Monoclinic La2MnVO6 from first principles

The starting structure is Materials Project mp-560369.

Method
VASP relaxed the atoms and the lattice in PBE+U, with PBE PAW potentials (O, V_pv, Mn_pv, La), a 520 eV cutoff, Gaussian smearing of 0.05 eV, U = 3.25 eV on V d, U = 3.9 eV on Mn d and 5×4×3 k-points along the computed cell's own vectors. r2SCAN was run once at that geometry, with no U, from the same starting spins. The spins are collinear and spin–orbit coupling is left out, so no moment has an orbital part. An atom's moment is the part within a sphere round it, so the atoms' moments needn't add up to the cell's. In a test, such moments on V to Ni lay typically 0.2 to 0.4 μB from measured ordered moments. In a test, a search of spin orders like the one below ended with antiparallel spins for three in four known antiferromagnets, and with parallel ones for seven in eight ferromagnets.

Computing times, on virtual CPUs of a shared Intel Xeon server
Method | k-points | Work | Runs | Total CPU time
PBE+U (VASP) | 5×4×3 | 1 cell of 20 atoms, relaxed | 5 | 5.3 h
r2SCAN (VASP) | 5×4×3 | 1 cell of 20 atoms, fixed geometry | 1 | 1.7 h
A total includes any relaxation, mostly from another method's geometry, and further runs for band edges, spin states, other properties or references, whose cells and meshes can differ.

The PBE+U formation energy is against the pure elements, each relaxed by the same method but with no U on V or Mn. It includes the fitted corrections of Wang et al. (2021) that the Materials Project uses: −0.687 eV for each O, −1.700 eV for each V and −1.668 eV for each Mn. In a test on known compounds, such values lay typically 0.05 eV per atom from measured enthalpies, and over 0.18 in one case of ten. It doesn't show whether the crystal is stable against other compounds.

Results
Property | Method and value
Net spin moment of the 20-atom cell | PBE+U gives 12.00 μB, r2SCAN gives 12.00 μB
Formation energy | PBE+U gives −3.164 eV/atom
Volume | PBE+U gives 12.92 Å³ per atom

In PBE+U the state given has parallel spins, and a gap at the computed k-points. Its spins started with sizes of 3 μB on V and 5 μB on Mn. The crystal was first relaxed from a start with parallel spins, and two other patterns of signs were then tried at that geometry. The first state is the one given. The nearest other had antiparallel spins that cancel, and lay within 1 meV per atom of Mn or V of it, above or below. So small a difference leaves the true order open. The relaxation kept the symmetry of the atoms and their starting spins. Any distortions of under 0.02 Å were then averaged out.

Structure
The crystal is monoclinic, P21/c (No. 14), with a = 5.612 Å, b = 5.720 Å, c = 9.799 Å, β = 124.8°. These and the sites are of the conventional cell, and the computed one has 20 atoms.

Element | Site | Position | Spin moment in PBE+U (μB) | Spin moment in r2SCAN (μB)
O | 4e | 0.6480, 0.0296, 0.2404 | 0.02 | 0.03
O | 4e | 0.8356, 0.1940, 0.0481 | 0.02 | 0.03
O | 4e | 0.2641, 0.2235, 0.4498 | −0.01 | 0.00
V | 2b | 1/2, 0, 0 | 1.13 | 1.19
Mn | 2c | 0, 0, 1/2 | 4.54 | 4.38
La | 4e | 0.2375, 0.9521, 0.2473 | 0.01 | 0.01